Relaxed structures: Zn2PI

A second layer was laid on a sheet of Zn2PI, in different stackings. The atoms and the in-plane lattice relaxed, and the threefold axis kept the layers from sliding.

A sheet of Zn2PI, relaxed in PBE+D3(BJ) (Quantum ESPRESSO):
4
Lattice="4.0397 0 0 -2.0198 3.4984 0 0 0 16.861" pbc="T T F"
I 0 0 6.513
Zn 2.02 1.166 8.015
P 2.02 1.166 10.275
Zn 0 2.332 10.326

A sheet of Zn2PI, two layers, parallel, I over I, relaxed in PBE+D3(BJ) (Quantum ESPRESSO):
8
Lattice="4.0285 0 0 -2.0143 3.4888 0 0 0 23.7072" pbc="T T F"
I 0 2.326 6.423
Zn 0 0 7.928
P 0 0 10.186
Zn 2.014 1.163 10.265
I 0 2.326 13.457
Zn 0 0 14.958
P 0 0 17.218
Zn 2.014 1.163 17.262

A sheet of Zn2PI, two layers, parallel, I over P, relaxed in PBE+D3(BJ) (Quantum ESPRESSO):
8
Lattice="4.034 0 0 -2.017 3.4936 0 0 0 24.4072" pbc="T T F"
I 0 2.329 6.504
Zn 0 0 8.007
P 0 0 10.269
Zn 2.017 1.165 10.344
I 0 0 14.074
Zn 2.017 1.165 15.576
P 2.017 1.165 17.837
Zn 0 2.329 17.887

A sheet of Zn2PI, two layers, turned 180°, I over I, relaxed in PBE+D3(BJ) (Quantum ESPRESSO):
8
Lattice="4.0318 0 0 -2.0159 3.4916 0 0 0 23.7072" pbc="T T F"
I 0 2.328 6.417
Zn 0 0 7.921
P 0 0 10.18
Zn 2.016 1.164 10.254
I 0 2.328 13.463
Zn 2.016 1.164 14.965
P 2.016 1.164 17.225
Zn 0 0 17.272

A sheet of Zn2PI, two layers, turned 180°, I over P, relaxed in PBE+D3(BJ) (Quantum ESPRESSO):
8
Lattice="4.0334 0 0 -2.0167 3.493 0 0 0 24.4072" pbc="T T F"
I 0 2.329 6.502
Zn 0 0 8.005
P 0 0 10.267
Zn 2.017 1.164 10.342
I 0 0 14.075
Zn 0 2.329 15.579
P 0 2.329 17.839
Zn 2.017 1.164 17.887
